Relaxed structures: In2SeS

Sheets with different numbers of (0001) layers were taken from layered In2SeS, stacked as in the bulk. Each sheet stands free in vacuum, and its atoms and in-plane lattice relaxed.

In2SeS (P3m1), relaxed in PBE+D3(BJ) (GPAW):
{"group": "P3m1", "cell": {"a": 3.948, "c": 16.261}, "sites": [["In", "1b", "1/3", "2/3", 0.4064], ["In", "1b", "1/3", "2/3", 0.5776], ["In", "1c", "2/3", "1/3", 0.0936], ["In", "1c", "2/3", "1/3", 0.9224], ["S", "1a", 0, 0, 0.1634], ["S", "1c", "2/3", "1/3", 0.3365], ["Se", "1a", 0, 0, 0.8407], ["Se", "1c", "2/3", "1/3", 0.6592]]}

A sheet of In2SeS (P3m1), 2 layers, relaxed in PBE+D3(BJ) (GPAW):
8
Lattice="3.9421 0 0 -1.9711 3.414 0 0 0 26.3251" pbc="T T F"
Se 0 0 6.471
In 0 2.276 7.808
In 0 2.276 10.595
S 0 0 11.738
S 0 2.276 14.589
In 1.971 1.138 15.731
In 1.971 1.138 18.518
Se 0 2.276 19.855

A sheet of In2SeS (P3m1), 3 layers, relaxed in PBE+D3(BJ) (GPAW):
12
Lattice="3.9431 0 0 -1.9715 3.4148 0 0 0 34.5345" pbc="T T F"
Se 0 0 6.473
In 0 2.277 7.809
In 0 2.277 10.596
S 0 0 11.737
S 0 2.277 14.573
In 1.972 1.138 15.712
In 1.972 1.138 18.498
Se 0 2.277 19.829
Se 0 0 22.797
In 0 2.277 24.13
In 0 2.277 26.917
S 0 0 28.067
